Relaxed structures: Sc2Au2Zn3

The outermost plane of Au on both faces of a (100) film of Sc2Au2Zn3 was replaced by Cu, Ag or Pt. The film has 14 atoms in its cell. They relaxed, at the in-plane lattice that an earlier step gave it.

A (100) film of Sc2Au2Zn3, about 9 Å thick (on the ordered crystal's own axes), relaxed in PBEsol:
14
Lattice="4.3228 0 0 0 6.335 0 0 0 20.0589" pbc="T T F"
Sc 0 0.527 6.73
Au 0 3.79 6.69
Zn 2.161 2.462 6.833
Zn 2.161 5.001 7.487
Zn 2.161 0.855 8.695
Sc 0 2.814 9.242
Au 0 5.642 9.164
Sc 2.161 5.058 10.817
Au 2.161 2.229 10.895
Zn 0 0.681 11.364
Zn 0 2.871 12.572
Zn 0 5.41 13.226
Sc 2.161 1.01 13.329
Au 2.161 4.082 13.369

A (100) film of Sc2Au2Zn3, about 9 Å thick (on the ordered crystal's own axes), relaxed in r2SCAN:
14
Lattice="4.3228 0 0 0 6.335 0 0 0 20.0589" pbc="T T F"
Au 0 3.767 6.644
Sc 0 0.505 6.66
Zn 2.161 2.438 6.719
Zn 2.161 5.005 7.415
Zn 2.161 0.868 8.649
Sc 0 2.818 9.238
Au 0 5.656 9.164
Sc 2.161 5.054 10.821
Au 2.161 2.215 10.895
Zn 0 0.669 11.409
Zn 0 2.867 12.644
Zn 0 5.434 13.34
Sc 2.161 1.032 13.398
Au 2.161 4.105 13.415

A (100) film of Sc2Au2Zn3, about 9 Å thick (on the ordered crystal's own axes), with Cu for the outermost Au, relaxed in PBEsol:
14
Lattice="4.3228 0 0 0 6.335 0 0 0 19.6786" pbc="T T F"
Sc 0 0.793 6.603
Cu 0 3.952 6.743
Zn 2.161 2.762 6.947
Zn 2.161 5.22 7.075
Zn 2.161 0.904 8.557
Au 0 5.643 8.882
Sc 0 2.831 9.113
Sc 2.161 5.041 10.566
Au 2.161 2.229 10.796
Zn 0 0.633 11.122
Zn 0 2.652 12.603
Zn 0 5.11 12.732
Cu 2.161 3.92 12.936
Sc 2.161 0.744 13.076

A (100) film of Sc2Au2Zn3, about 9 Å thick (on the ordered crystal's own axes), with Cu for the outermost Au, relaxed in r2SCAN:
14
Lattice="4.3228 0 0 0 6.335 0 0 0 19.6786" pbc="T T F"
Sc 0 0.787 6.548
Cu 0 3.968 6.711
Zn 2.161 2.778 6.897
Zn 2.161 5.244 6.988
Zn 2.161 0.908 8.52
Au 0 5.652 8.884
Sc 0 2.831 9.102
Sc 2.161 5.041 10.577
Au 2.161 2.219 10.794
Zn 0 0.628 11.158
Zn 0 2.628 12.691
Zn 0 5.094 12.782
Cu 2.161 3.903 12.968
Sc 2.161 0.75 13.131

A (100) film of Sc2Au2Zn3, about 9 Å thick (on the ordered crystal's own axes), with Ag for the outermost Au, relaxed in PBEsol:
14
Lattice="4.3228 0 0 0 6.335 0 0 0 19.6786" pbc="T T F"
Ag 0 3.856 6.41
Sc 0 0.606 6.584
Zn 2.161 2.52 6.787
Zn 2.161 5.012 7.344
Zn 2.161 0.857 8.562
Au 0 5.619 8.938
Sc 0 2.824 9.044
Sc 2.161 5.047 10.635
Au 2.161 2.252 10.741
Zn 0 0.679 11.116
Zn 0 2.859 12.334
Zn 0 5.352 12.892
Sc 2.161 0.931 13.095
Ag 2.161 4.016 13.269

A (100) film of Sc2Au2Zn3, about 9 Å thick (on the ordered crystal's own axes), with Ag for the outermost Au, relaxed in r2SCAN:
14
Lattice="4.3228 0 0 0 6.335 0 0 0 19.6786" pbc="T T F"
Ag 0 3.842 6.344
Sc 0 0.587 6.521
Zn 2.161 2.505 6.703
Zn 2.161 5.015 7.292
Zn 2.161 0.87 8.523
Au 0 5.631 8.934
Sc 0 2.826 9.037
Sc 2.161 5.045 10.641
Au 2.161 2.241 10.744
Zn 0 0.667 11.156
Zn 0 2.857 12.387
Zn 0 5.367 12.976
Sc 2.161 0.95 13.157
Ag 2.161 4.03 13.335

A (100) film of Sc2Au2Zn3, about 9 Å thick (on the ordered crystal's own axes), with Pt for the outermost Au, relaxed in PBEsol:
14
Lattice="4.3228 0 0 0 6.335 0 0 0 19.6786" pbc="T T F"
Sc 0 0.393 6.556
Zn 2.161 2.43 6.579
Pt 0 3.745 6.595
Zn 2.161 4.88 7.393
Zn 2.161 0.81 8.484
Sc 0 2.829 8.943
Au 0 5.645 9.046
Au 2.161 2.226 10.633
Sc 2.161 5.043 10.736
Zn 0 0.727 11.195
Zn 0 2.991 12.285
Sc 2.161 1.144 13.123
Pt 2.161 4.126 13.083
Zn 0 5.441 13.1

A (100) film of Sc2Au2Zn3, about 9 Å thick (on the ordered crystal's own axes), with Pt for the outermost Au, relaxed in r2SCAN:
14
Lattice="4.3228 0 0 0 6.335 0 0 0 19.6786" pbc="T T F"
Sc 0 0.329 6.521
Zn 2.161 2.385 6.486
Pt 0 3.697 6.521
Zn 2.161 4.845 7.344
Zn 2.161 0.789 8.436
Sc 0 2.85 8.906
Au 0 5.662 9.082
Au 2.161 2.209 10.597
Sc 2.161 5.021 10.772
Zn 0 0.747 11.243
Zn 0 3.027 12.334
Sc 2.161 1.208 13.158
Pt 2.161 4.174 13.158
Zn 0 5.487 13.193
